Relaxed structures: W3MoO12

Shear strain was applied to W3MoO12 between [100] and [001]. The strain is the decrease of the right angle between them, in hundredths of a radian. Only the atoms relaxed in the strained cells.

W3MoO12 (P4/mmm), +1.12% shear strain between [100] and [001], relaxed in r2SCAN (VASP):
{"group": "P2/m", "cell": {"a": 3.804, "b": 7.609, "c": 7.609, "beta": 90.64}, "sites": [["Mo", "1a", 0, 0, 0], ["O", "1d", 0.5, 0, 0], ["O", "1e", 0.5, 0.5, 0], ["O", "1g", 0.5, 0, 0.5], ["O", "1h", 0.5, 0.5, 0.5], ["O", "2i", 0, 0.2494, 0], ["O", "2k", 0, 0.25, 0.5], ["O", "2m", 0.0001, 0, 0.7506], ["O", "2n", 0, 0.5, 0.75], ["W", "1b", 0, 0.5, 0], ["W", "1c", 0, 0, 0.5], ["W", "1f", 0, 0.5, 0.5]]}

W3MoO12 (P4/mmm), +1.12% shear strain between [100] and [001], relaxed in PBEsol (VASP):
{"group": "P2/m", "cell": {"a": 3.804, "b": 7.607, "c": 7.608, "beta": 90.64}, "sites": [["Mo", "1a", 0, 0, 0], ["O", "1d", 0.5, 0, 0], ["O", "1e", 0.5, 0.5, 0], ["O", "1g", 0.5, 0, 0.5], ["O", "1h", 0.5, 0.5, 0.5], ["O", "2i", 0, 0.2493, 0], ["O", "2k", 0, 0.25, 0.5], ["O", "2m", 0, 0, 0.7507], ["O", "2n", 0, 0.5, 0.25], ["W", "1b", 0, 0.5, 0], ["W", "1c", 0, 0, 0.5], ["W", "1f", 0, 0.5, 0.5]]}

W3MoO12 (P4/mmm), +2.25% shear strain between [100] and [001], relaxed in r2SCAN (VASP):
{"group": "P2/m", "cell": {"a": 3.805, "b": 7.609, "c": 7.609, "beta": 91.29}, "sites": [["Mo", "1a", 0, 0, 0], ["O", "1d", 0.5, 0, 0], ["O", "1e", 0.5, 0.5, 0], ["O", "1g", 0.5, 0, 0.5], ["O", "1h", 0.5, 0.5, 0.5], ["O", "2i", 0, 0.2494, 0], ["O", "2k", 0, 0.25, 0.5], ["O", "2m", 0.0001, 0, 0.7506], ["O", "2n", 0, 0.5, 0.75], ["W", "1b", 0, 0.5, 0], ["W", "1c", 0, 0, 0.5], ["W", "1f", 0, 0.5, 0.5]]}

W3MoO12 (P4/mmm), +2.25% shear strain between [100] and [001], relaxed in PBEsol (VASP):
{"group": "P2/m", "cell": {"a": 3.804, "b": 7.607, "c": 7.608, "beta": 91.29}, "sites": [["Mo", "1a", 0, 0, 0], ["O", "1d", 0.5, 0, 0], ["O", "1e", 0.5, 0.5, 0], ["O", "1g", 0.5, 0, 0.5], ["O", "1h", 0.5, 0.5, 0.5], ["O", "2i", 0, 0.2493, 0], ["O", "2k", 0, 0.25, 0.5], ["O", "2m", 0.0001, 0, 0.7507], ["O", "2n", 0, 0.5, 0.75], ["W", "1b", 0, 0.5, 0], ["W", "1c", 0, 0, 0.5], ["W", "1f", 0, 0.5, 0.5]]}

W3MoO12 (P4/mmm), +3.38% shear strain between [100] and [001], relaxed in r2SCAN (VASP):
{"group": "P2/m", "cell": {"a": 3.805, "b": 7.609, "c": 7.61, "beta": 91.94}, "sites": [["Mo", "1a", 0, 0, 0], ["O", "1d", 0.5, 0, 0], ["O", "1e", 0.5, 0.5, 0], ["O", "1g", 0.5, 0, 0.5], ["O", "1h", 0.5, 0.5, 0.5], ["O", "2i", 0, 0.2494, 0], ["O", "2k", 0, 0.25, 0.5], ["O", "2m", 0.0002, 0, 0.7506], ["O", "2n", 0, 0.5, 0.75], ["W", "1b", 0, 0.5, 0], ["W", "1c", 0, 0, 0.5], ["W", "1f", 0, 0.5, 0.5]]}

W3MoO12 (P4/mmm), +3.38% shear strain between [100] and [001], relaxed in PBEsol (VASP):
{"group": "P2/m", "cell": {"a": 3.804, "b": 7.607, "c": 7.609, "beta": 91.94}, "sites": [["Mo", "1a", 0, 0, 0], ["O", "1d", 0.5, 0, 0], ["O", "1e", 0.5, 0.5, 0], ["O", "1g", 0.5, 0, 0.5], ["O", "1h", 0.5, 0.5, 0.5], ["O", "2i", 0, 0.2493, 0], ["O", "2k", 0, 0.25, 0.5], ["O", "2m", 0.0001, 0, 0.7507], ["O", "2n", 0, 0.5, 0.75], ["W", "1b", 0, 0.5, 0], ["W", "1c", 0, 0, 0.5], ["W", "1f", 0, 0.5, 0.5]]}
